Relaxed structures: YZnPb

In YZnPb, every Pb atom was replaced by In or Sn. Each began in the structure of YZnPb, and the atoms and the lattice relaxed within its symmetry.

YZnSn (Imma), held on the lattice of YZnPb, relaxed in PBE (Quantum ESPRESSO):
{"group": "Imma", "cell": {"a": 5.474, "b": 6.468, "c": 8.321}, "sites": [["Sn", "4b", 0, 0, 0.5], ["Y", "4e", 0, 0.25, 0.1094], ["Zn", "4d", 0.25, 0.25, 0.75]]}
